Crystal record: KTl2TaSe4 (I-42m)

The starting structure is a calculated one from the Open Quantum Materials Database.

How was it computed?
The geometry is from r2SCAN (our DFT code, 500 eV cutoff) under symmetry constraints. Single-point runs followed with the hybrid HSE06 (our DFT code). Values from PBEsol (our DFT code) and the machine-learned potential PET-OMAD-S follow a separate relaxation.

Computing times, on virtual CPUs of a shared AMD EPYC server
Method | k-points | One run
r2SCAN (our DFT code) | 4×4×4 | 44 s on 1 CPU
PBEsol (our DFT code) | 4×4×4 | 23 s on 1 CPU
r2SCAN+D3(BJ) (our DFT code) | 4×4×4 | 31 s on 1 CPU
HSE06 (our DFT code) | 3×3×3 | 78 s on 1 CPU
DD-r2SCANH (VASP) | 3×3×3 | not given
PET-OMAD-S | n/a | under 1 s on 1 CPU
One run is the wall time to compute the 8-atom cell from scratch, at fixed geometry with those k-points, plus any analysis of its bands, orbitals and charges, which differs between methods. One run of DD-r2SCANH (VASP) leaves out the run for its permittivity.

Spin-orbit coupling is left out of the properties listed below, though the crystal holds Tl.

Where are the atoms?
The crystal is tetragonal, I-42m (No. 121), with a = 7.963 Å, c = 8.062 Å. Its sites are K 2a (0, 0, 0); Se 8i (0.177, 0.177, 0.334); Ta 2b (0, 0, 1/2); Tl 4c (0, 1/2, 0).

What does the calculation predict?
Property | Method and value
Band gap (eV) | r2SCAN gives 2.52, HSE06 gives 2.91, PBEsol gives 2.01
Formation energy (eV/atom) | r2SCAN gives −0.921, PBEsol gives −0.707, PET-OMAD-S gives −0.710
Volume per atom (Å³) | r2SCAN gives 31.95, PBEsol gives 30.28, PET-OMAD-S gives 30.28
Mean static permittivity | r2SCAN gives 15.6, PBEsol gives 16.0
Bulk modulus (GPa) | PBEsol gives 21
Harmonic-mean electron mass (m_e) | r2SCAN gives 1.113, PBEsol gives 1.042
Harmonic-mean hole mass (m_e) | r2SCAN gives 0.60, PBEsol gives 0.52
Mean electronic permittivity | r2SCAN gives 5.86, PBEsol gives 6.93

In r2SCAN the gap is indirect; the valence edge is mainly Se p; the conduction edge is mainly Ta d and Tl p.

What is known of its stability?
At 0 K, r2SCAN finds no imaginary vibration at the zone centre, though PET-OMAD-S finds it unstable against strain.